Magnetic moments of EuPt4B (P6/mmm)

The starting structure is Materials Project mp-1103637.

VASP relaxed the atoms and the lattice in PBE+U, with PBE PAW potentials (B, Eu, Pt), a 520 eV cutoff, Gaussian smearing of 0.1 eV, U = 6 eV on Eu f and 6×6×4 k-points along the computed cell's own vectors. The spins are collinear and spin–orbit coupling is left out, so no moment has an orbital part. An atom's moment is the part within a sphere round it, so the atoms' moments needn't add up to the cell's. In a test, a search of spin orders like the one below ended with antiparallel spins for three in four known antiferromagnets, and with parallel ones for seven in eight ferromagnets.

Computing times, on virtual CPUs of a shared Intel Xeon server
Method | k-points | Work | Runs | Total CPU time
PBE+U (VASP) | 6×6×4 | 1 cell of 12 atoms, relaxed | 7 | 33 h
A total includes any relaxation, mostly from another method's geometry, and further runs for band edges, spin states, other properties or references, whose cells and meshes can differ.

The PBE+U formation energy is against the pure elements, each relaxed by the same method, and has no fitted corrections. In a test on known compounds, such values lay typically 0.05 eV per atom from measured enthalpies, and over 0.18 in one case of ten. It doesn't show whether the crystal is stable against other compounds.

The crystal is hexagonal (P6/mmm). Its 12-atom cell in JSON:
{"lattice_angstrom": [[5.5665, 0.0, 0.0], [-2.7832, 4.8207, 0.0], [0.0, 0.0, 7.5802]], "species": ["B", "B", "Eu", "Eu", "Pt", "Pt", "Pt", "Pt", "Pt", "Pt", "Pt", "Pt"], "fractional": [[0.3333, 0.6667, 0.5], [0.6667, 0.3333, 0.5], [0.0, 0.0, 0.5], [0.0, 0.0, 0.0], [0.5, 0.0, 0.6976], [0.0, 0.5, 0.6976], [0.5, 0.5, 0.6976], [0.5, 0.0, 0.3024], [0.0, 0.5, 0.3024], [0.5, 0.5, 0.3024], [0.3333, 0.6667, 0.0], [0.6667, 0.3333, 0.0]]}

Spin moments in μB, in the same order of atoms:
PBE+U: 0.00 0.00 6.70 6.69 −0.02 −0.02 −0.02 −0.02 −0.02 −0.02 −0.04 −0.04

Property | Method and value
Net spin moment of the 12-atom cell | PBE+U gives 13.89 μB
Formation energy | PBE+U gives −0.649 eV/atom
Volume | PBE+U gives 16.95 Å³ per atom

In PBE+U the state given has parallel spins, and no gap or one of under 0.1 eV. Its spins started with sizes of 7 μB on Eu. The crystal was first relaxed from a start with parallel spins, and two other patterns of signs were then tried at that geometry. The first state is the one given. The nearest other had antiparallel spins that cancel, and lay 4 meV per atom of Eu above it. So small a difference leaves the true order open. The relaxation kept the symmetry of the atoms and their starting spins. Any distortions of under 0.02 Å were then averaged out.

The measured lattice constant a is 5.6167 Å at 293 K (Salamakha et al., 2013), while PBE+U gives 5.566 Å. The measured lattice constant c is 7.4399 Å at 293 K (Salamakha et al., 2013), while PBE+U gives 7.580 Å.